Computed properties of VMnAlC (P-6m2)

The starting structure is that of Cr2AlC (P6_3/mmc), with Cr replaced by equal parts of V and Mn in one ordered arrangement.

How was it computed?
We optimised the atoms and lattice with plane-wave PBE in VASP, keeping the symmetry. We then ran rSCAN (VASP) on the result. For comparison we relaxed it with the machine-learned potential PET-OMat-S.

Computing times, on virtual CPUs of a shared server
Method | k-points | One run
PBE (VASP) | 14×14×3 | 2.5 min on 4 CPUs
rSCAN (VASP) | 14×14×3 | 7.6 min on 8 CPUs
PET-OMat-S | n/a | under 1 s on 1 CPU
One run is the wall time to compute the 8-atom cell from scratch, at fixed geometry with those k-points, plus any analysis of its bands, orbitals and charges, which differs between methods.

The density of states is a broadened average over interpolated bands, and can be 20% or more from the value at the Fermi level itself. The formation energy's elemental references include diamond-cubic C and antiferromagnetic fcc Mn. The spins were started parallel, and another order may lie lower.

Where are the atoms?
The crystal is hexagonal (P-6m2). Its primitive cell in POSCAR format:
VMnAlC
1.0
2.8877 0 0
-1.4439 2.5008 0
0 0 12.696
C Al V Mn
2 2 2 2
Direct
0 0 0.2604
0 0 0.7396
0.6667 0.3333 0
0.3333 0.6667 0.5
0.3333 0.6667 0.17
0.3333 0.6667 0.83
0.6667 0.3333 0.6618
0.6667 0.3333 0.3382

What is known of its stability?
At 0 K, PET-OMat-S finds no imaginary vibration in a supercell of 32 atoms.

What does the calculation predict?
Property | Method and value
Formation energy (eV/atom) | PBE gives −0.375, PET-OMat-S gives −0.391
Bulk modulus (GPa) | PET-OMat-S gives 156
Density of states within 0.4 eV of E_F (states/eV per atom) | PBE gives 0.74, rSCAN gives 0.47